Orthorhombic Nb2Ti6Si7Ge from first principles

The starting structure is that of TiSi (Pmm2), with 1/4 of the Ti replaced by Nb and 1/8 of the Si replaced by Ge in one ordered arrangement.

Method
VASP relaxed the cell in r2SCAN, with PBE PAW potentials (Si, Ti_sv, Ge_d, Nb_sv), a 500 eV cutoff, Gaussian smearing of 0.1 eV. A copy was also relaxed with PBEsol (GPAW) and the machine-learned potential PET-MAD-S 1.6.

Computing times, on virtual CPUs of a shared AMD EPYC server
Method | k-points | One run
r2SCAN (VASP) | 7×8×2 | not given
r2SCAN (GPAW) | 7×8×2 | 5.9 min on 8 CPUs
PBEsol (GPAW) | 7×8×2 | 2.7 min on 6 CPUs
LAK (VASP) | 7×8×2 | not given
PET-MAD-S 1.6 | n/a | under 1 s on 1 CPU
One run is the wall time to compute the 16-atom cell from scratch, at fixed geometry with those k-points, plus any analysis of its bands, orbitals and charges, which differs between methods.

The density of states is a broadened average over interpolated bands, and can be 20% or more from the value at the Fermi level itself. The k-mesh alone can make changes of about 3% in the density of states, so its trend here is hardly resolved.

Structure
The crystal is orthorhombic (Pmmm). Its primitive cell in fractional coordinates:
a, b, c = 4.412, 3.604, 15.107 Å; α, β, γ = 90°, 90°, 90°
Si 0.4492 0 0.6276
Si 0.4492 0 0.875
Si 0.9492 0.5 0.875
Si 0.9492 0.5 0.6299
Si 0.4492 0 0.1224
Si 0.4492 0 0.375
Si 0.9492 0.5 0.1201
Ti 0.9492 0 0.7494
Ti 0.4492 0.5 0.7526
Ti 0.4492 0.5 0.9974
Ti 0.9492 0 0.0006
Ti 0.4492 0.5 0.2488
Ti 0.4492 0.5 0.5012
Ge 0.9492 0.5 0.375
Nb 0.9492 0 0.2439
Nb 0.9492 0 0.5061

Properties
Method | Formation energy (eV/atom) | Volume per atom (Å³) | Density of states within 0.4 eV of E_F (states/eV per atom)
r2SCAN | −0.462 | 15.01 | 0.55
PBEsol | −0.542 | 14.68 | 0.60
PET-MAD-S 1.6 | −0.461 | 14.97 | n/a

It has no band gap in r2SCAN, and the states at the Fermi level are mainly Ti d.

Stability
At 0 K, PET-MAD-S 1.6 finds it unstable, with imaginary vibration at the zone centre (down to 77i cm⁻¹).